Computed properties of Mo3NbCN3 (Amm2)

This crystal was modelled from Zr3NbCN3 (Amm2; itself made from ZrN by substitution) by replacing Zr by Mo.

r2SCAN: meta-GGA DFT (our DFT code), gave the structure
PBEsol: plane-wave DFT (our DFT code), relaxed for itself
PET-OMat-S: machine-learned potential, relaxed for itself

Computing times, on virtual CPUs of a shared AMD EPYC server
Method | k-points | One run
r2SCAN (our DFT code) | 12×8×8 | 91 s on 1 CPU
PBEsol (our DFT code) | 12×8×8 | 52 s on 1 CPU
LAK (VASP) | 12×8×8 | not given
TM (VASP) | 12×8×8 | not given
PET-OMat-S | n/a | 1.3 s on 1 CPU
One run is the wall time to compute the 8-atom cell from scratch, at fixed geometry with those k-points, plus any analysis of its bands, orbitals and charges, which differs between methods.

A machine-learned potential finds that this structure, once disturbed, distorts and gains at least 29 meV per atom. The formation energy's elemental references include diamond-cubic C. The density of states is a broadened average over interpolated bands, and can be 20% or more from the value at the Fermi level itself.

The crystal is orthorhombic (Amm2). Its primitive cell in extended XYZ format, in Å:
8
Lattice="3.0086 0 0 0 3.0013 4.5945 0 -3.0013 4.5945" pbc="T T T"
C 0 0 8.968
N 0 0 4.345
N 1.504 1.52 2.413
N 1.504 -1.52 2.413
Mo 0 0 6.747
Mo 1.504 -1.552 4.84
Mo 1.504 1.552 4.84
Nb 0 0 2.188

At 0 K, r2SCAN finds a vibration that is very soft or unstable.

Property | Method and value
Formation energy (eV/atom) | r2SCAN gives −0.425, PBEsol gives −0.471, PET-OMat-S gives −0.370
Volume per atom (Å³) | r2SCAN gives 10.37, PBEsol gives 10.14, PET-OMat-S gives 10.40
Density of states at E_F (states/eV per atom) | r2SCAN gives 0.35, PBEsol gives 0.38
Highest phonon at Γ (cm⁻¹) | PBEsol gives 614, PET-OMat-S gives 607

It has no band gap in r2SCAN, and the states at the Fermi level are mainly Mo d.